HfPtCuZn (F-43m)

HfPtCuZn was derived from TaPtCuZn (F-43m) by replacing Ta by Hf.

Method
The geometry is from r2SCAN (our DFT code, 500 eV cutoff) under symmetry constraints. Values from the hybrid HSE06 (our DFT code) follow a separate relaxation.

Computing times, on virtual CPUs of a shared AMD EPYC server
Method | k-points | One run
r2SCAN (our DFT code) | 10×10×10 | 25 s on 1 CPU
rSCAN (VASP) | 10×10×10 | not given
HSE06 (our DFT code) | 8×8×8 | 31 s on 4 CPUs
One run is the wall time to compute the 4-atom cell from scratch, at fixed geometry with those k-points, plus any analysis of its bands, orbitals and charges, which differs between methods.

A machine-learned potential finds that this structure, once disturbed, distorts and gains at least 17 meV per atom. The plasma energy is the unscreened one, from the bands' slopes on the Fermi surface, which was sampled on a fine grid of its own, and not on the k-mesh. It is not the plasmon's energy, which is shifted by transitions between bands. Among metals that have been measured, Drude fits to optical data mostly come within 10% of such values for simple and noble metals. They are up to about 40% lower for transition metals and their compounds, and lower still for strongly correlated ones. Spin-orbit coupling can matter with Hf and Pt: in tests on metals with 5d elements, it lowered the plasma energy by 5% typically and 17% at most. The product ρλ of resistivity and mean free path follows from the Fermi surface alone, which was sampled on a fine grid of its own, and not on the k-mesh. It assumes one mean free path λ for all electrons, and gives neither ρ nor λ by itself. The smaller it is, the less resistivity a thin film's or wire's surfaces add. As a guide to real films it is rough: among metals that have been measured, fits to resistivity against thickness match it for some, and are larger for most, at times tenfold. Spin-orbit coupling can matter with Hf and Pt: in tests on W and Pt, it raised ρλ by 10 to 25%. HSE06 tends to make a metal's bands too wide and its moments too large, so a GGA is often nearer to measurement.

Structure
The crystal is cubic (F-43m). Its primitive cell in POSCAR format:
HfPtCuZn
1.0
0 3.1386 3.1386
3.1386 0 3.1386
3.1386 3.1386 0
Cu Zn Hf Pt
1 1 1 1
Direct
0.25 0.25 0.25
0.5 0.5 0.5
0 0 0
0.75 0.75 0.75

Properties
Property | r2SCAN | HSE06
Formation energy (eV/atom) | −0.596 | −0.634
Volume per atom (Å³) | 15.46 | 15.70
Drude plasma energy (mean over directions), in eV | 5.05 | n/a
Resistivity times mean free path, ρλ (mean over directions), in 10⁻¹⁶ Ω m² | 10.9 | n/a

It has no band gap in r2SCAN. It has none in HSE06 either. GAM in the program VASP disagrees on the formation energy, giving −0.425 eV/atom.

Stability
At 0 K, r2SCAN finds no imaginary vibration at the zone centre, though the machine-learned potential PET-OMAD-S finds a vibration that is very soft or unstable.